Relaxed structures: ZnSe

Biaxial strain was applied to ZnSe in the (001) plane. Positive strain is tensile. The atoms and the rest of the lattice relaxed, so that the only stress is the imposed one.

ZnSe (F-43m), -0.8% biaxial strain in the (001) plane, relaxed in PBEsol (Quantum ESPRESSO):
{"group": "I-4m2", "cell": {"a": 3.949, "c": 5.683}, "sites": [["Se", "2c", 0, 0.5, 0.25], ["Zn", "2a", 0, 0, 0]]}

ZnSe (F-43m), -0.8% biaxial strain in the (001) plane, relaxed in PBE+D3 (VASP):
{"group": "I-4m2", "cell": {"a": 3.971, "c": 5.716}, "sites": [["Se", "2c", 0, 0.5, 0.25], ["Zn", "2a", 0, 0, 0]]}

ZnSe (F-43m), -0.8% biaxial strain in the (001) plane, relaxed in rSCAN (GPAW):
{"group": "I-4m2", "cell": {"a": 3.964, "c": 5.703}, "sites": [["Se", "2c", 0, 0.5, 0.25], ["Zn", "2a", 0, 0, 0]]}

ZnSe (F-43m), -1.6% biaxial strain in the (001) plane, relaxed in PBEsol (Quantum ESPRESSO):
{"group": "I-4m2", "cell": {"a": 3.917, "c": 5.738}, "sites": [["Se", "2c", 0, 0.5, 0.25], ["Zn", "2a", 0, 0, 0]]}

ZnSe (F-43m), -1.6% biaxial strain in the (001) plane, relaxed in PBE+D3 (VASP):
{"group": "I-4m2", "cell": {"a": 3.939, "c": 5.771}, "sites": [["Se", "2c", 0, 0.5, 0.25], ["Zn", "2a", 0, 0, 0]]}

ZnSe (F-43m), -1.6% biaxial strain in the (001) plane, relaxed in rSCAN (GPAW):
{"group": "I-4m2", "cell": {"a": 3.932, "c": 5.756}, "sites": [["Se", "2c", 0, 0.5, 0.25], ["Zn", "2a", 0, 0, 0]]}

ZnSe (F-43m), -2.4% biaxial strain in the (001) plane, relaxed in PBEsol (Quantum ESPRESSO):
{"group": "I-4m2", "cell": {"a": 3.885, "c": 5.79}, "sites": [["Se", "2c", 0, 0.5, 0.25], ["Zn", "2a", 0, 0, 0]]}

ZnSe (F-43m), -2.4% biaxial strain in the (001) plane, relaxed in PBE+D3 (VASP):
{"group": "I-4m2", "cell": {"a": 3.907, "c": 5.825}, "sites": [["Se", "2c", 0, 0.5, 0.25], ["Zn", "2a", 0, 0, 0]]}

ZnSe (F-43m), -2.4% biaxial strain in the (001) plane, relaxed in rSCAN (GPAW):
{"group": "I-4m2", "cell": {"a": 3.9, "c": 5.807}, "sites": [["Se", "2c", 0, 0.5, 0.25], ["Zn", "2a", 0, 0, 0]]}

ZnSe (F-43m), -2.4% biaxial strain in the (001) plane, other dimensions held, relaxed in PBEsol (Quantum ESPRESSO):
{"group": "I-4m2", "cell": {"a": 3.885, "c": 5.63}, "sites": [["Se", "2c", 0, 0.5, 0.25], ["Zn", "2a", 0, 0, 0]]}

ZnSe (F-43m), -2.4% biaxial strain in the (001) plane, other dimensions held, relaxed in PBE+D3 (VASP):
{"group": "I-4m2", "cell": {"a": 3.907, "c": 5.662}, "sites": [["Se", "2c", 0, 0.5, 0.25], ["Zn", "2a", 0, 0, 0]]}

ZnSe (F-43m), -2.4% biaxial strain in the (001) plane, other dimensions held, relaxed in rSCAN (GPAW):
{"group": "I-4m2", "cell": {"a": 3.9, "c": 5.651}, "sites": [["Se", "2c", 0, 0.5, 0.25], ["Zn", "2a", 0, 0, 0]]}
